Relaxed structures: Mo6PtAl

One point defect at a time was put into Mo6PtAl: Al vacancy; Pt vacancy; C interstitial. The perfect cell has 32 atoms. Its lattice was held, and the atoms relaxed.

A neutral Pt vacancy in Mo6PtAl (Pm-3), 32-atom cell, relaxed in PBE (GPAW):
{"group": "Im-3", "cell": {"a": 9.976}, "sites": [["Al", "8c", 0.25, 0.25, 0.25], ["Mo", "24g", 0, 0.1255, 0.2443], ["Mo", "24g", 0, 0.3728, 0.2513], ["Pt", "6b", 0, 0, 0.5]]}

A neutral C interstitial in Mo6PtAl (Pm-3), 32-atom cell, relaxed in PBE (GPAW):
33
Lattice="4.9879 4.9879 4.9879 -4.9879 4.9879 -4.9879 -4.9879 4.9879 4.9879" pbc="T T T"
Pt -4.953 4.956 -4.953
Mo -3.677 4.899 -2.506
Al -7.456 7.461 -2.496
Mo -4.792 7.114 -1.15
Mo -7.393 8.674 -0.071
Mo -2.468 3.681 -0.003
Mo -2.454 6.222 -0.012
Mo -2.446 8.67 0.014
Pt -4.95 9.935 0.001
Mo 0.026 2.495 1.335
Mo 0.036 7.47 1.267
Mo -4.973 7.437 1.354
Mo -1.374 5.239 2.348
Mo 1.257 4.895 2.501
Mo -3.773 4.992 2.509
Al 2.498 7.416 2.501
Al -2.525 7.563 2.527
Mo -6.232 9.917 2.495
Mo -3.7 9.955 2.483
Mo -1.241 9.951 2.502
Al -7.415 12.408 2.498
C -0.692 3.731 3.305
Mo 0.009 7.477 3.717
Mo -4.953 12.458 3.721
Mo -4.994 7.44 3.775
Mo -2.512 6.245 5.013
Mo 2.532 6.223 5.015
Mo -2.487 8.671 5.018
Pt -4.952 9.957 4.977
Mo -2.482 11.198 5.01
Pt 0.007 9.83 5.08
Mo 0.029 7.371 6.267
Mo -1.283 9.938 7.508
